Crystal record: Mg3NiAs2O9 (C2/m)

The starting structure is that of CuZn3P2O9 (C2/m), with Cu replaced by Ni, P replaced by As, and Zn replaced by Mg.

Method
VASP relaxed the atoms and the lattice in PBE+U, with PBE PAW potentials (O, Mg, Ni_pv, As), a 520 eV cutoff, Gaussian smearing of 0.05 eV, U = 6.2 eV on Ni d and 4×4×3 k-points along the computed cell's own vectors. r2SCAN was run once at that geometry, with no U, from the same starting spins. The spins are collinear and spin–orbit coupling is left out, so no moment has an orbital part. An atom's moment is the part within a sphere round it, so the atoms' moments needn't add up to the cell's. In a test, such moments on V to Ni lay typically 0.2 to 0.4 μB from measured ordered moments. In a test, a search of spin orders like the one below ended with antiparallel spins for three in four known antiferromagnets, and with parallel ones for seven in eight ferromagnets.

Computing times, on virtual CPUs of a shared Intel Xeon server
Method | k-points | Work | Runs | Total CPU time
PBE+U (VASP) | 4×4×3 | 1 cell of 30 atoms, relaxed | 5 | 3.5 h
r2SCAN (VASP) | 4×4×3 | 1 cell of 30 atoms, fixed geometry | 1 | 85 min
A total includes any relaxation, mostly from another method's geometry, and further runs for band edges, spin states, other properties or references, whose cells and meshes can differ.

The PBE+U formation energy is against the pure elements, each relaxed by the same method but with no U on Ni. It includes the fitted corrections of Wang et al. (2021) that the Materials Project uses: −0.687 eV for each O and −2.541 eV for each Ni. In a test on known compounds, such values lay typically 0.05 eV per atom from measured enthalpies, and over 0.18 in one case of ten. It doesn't show whether the crystal is stable against other compounds.

Results
Property | Method and value
Net spin moment of the 30-atom cell | PBE+U gives 0.00 μB, r2SCAN gives 0.00 μB
Formation energy | PBE+U gives −2.246 eV/atom
Volume | PBE+U gives 12.41 Å³ per atom

In PBE+U the state given has antiparallel spins that cancel, and a gap at the computed k-points. Its spins started with sizes of 3 μB on Ni. The crystal was first relaxed from a start with parallel spins, and one other pattern of signs was then tried at that geometry. That lay 2 meV per atom of Ni below the first state, so it was relaxed in its turn and is the one given. The first had parallel spins, with a net moment of 4.00 μB for this cell. So small a difference leaves the true order open. The relaxation kept the symmetry of the atoms and their starting spins. Any distortions of under 0.02 Å were then averaged out.

Structure
The crystal is monoclinic (C2/m). Its 30-atom cell in JSON:
{"lattice_angstrom": [[5.2353, -4.1712, 0.0789], [5.2353, 4.1712, 0.0789], [-5.0569, 0.0, 8.4515]], "species": ["O", "O", "O", "O", "O", "O", "O", "O", "O", "O", "O", "O", "O", "O", "O", "O", "O", "O", "Mg", "Mg", "Mg", "Mg", "Mg", "Mg", "Ni", "Ni", "As", "As", "As", "As"], "fractional": [[0.176, 0.824, 0.0], [0.824, 0.176, 0.0], [0.7516, 0.7516, 0.6846], [0.2484, 0.2484, 0.3154], [0.7647, 0.4302, 0.4077], [0.4302, 0.7647, 0.4077], [0.2353, 0.5698, 0.5923], [0.5698, 0.2353, 0.5923], [0.8646, 0.8646, 0.4824], [0.1354, 0.1354, 0.5176], [0.6068, 0.6068, 0.1729], [0.3932, 0.3932, 0.8271], [0.0337, 0.6895, 0.229], [0.6895, 0.0337, 0.229], [0.9663, 0.3105, 0.771], [0.3105, 0.9663, 0.771], [0.6878, 0.6878, 0.952], [0.3122, 0.3122, 0.048], [0.2918, 0.6802, 0.1664], [0.6802, 0.2918, 0.1664], [0.7082, 0.3198, 0.8336], [0.3198, 0.7082, 0.8336], [0.1488, 0.1488, 0.0979], [0.8512, 0.8512, 0.9021], [0.1881, 0.8119, 0.5], [0.8119, 0.1881, 0.5], [0.7053, 0.7053, 0.4957], [0.2947, 0.2947, 0.5043], [0.7617, 0.7617, 0.1579], [0.2383, 0.2383, 0.8421]]}

Spin moments in μB, in the same order of atoms:
PBE+U: 0.00 0.00 0.00 0.00 −0.02 0.02 0.02 −0.02 0.00 0.00 0.00 0.00 0.02 −0.02 −0.02 0.02 0.00 0.00 0.00 0.00 0.00 0.00 0.00 0.00 1.82 −1.82 0.00 0.00 0.00 0.00
r2SCAN: 0.00 0.00 0.00 0.00 −0.04 0.04 0.04 −0.04 0.00 0.00 0.00 0.00 0.03 −0.03 −0.03 0.03 0.00 0.00 0.00 0.00 0.00 0.00 0.00 0.00 1.73 −1.73 0.00 0.00 0.00 0.00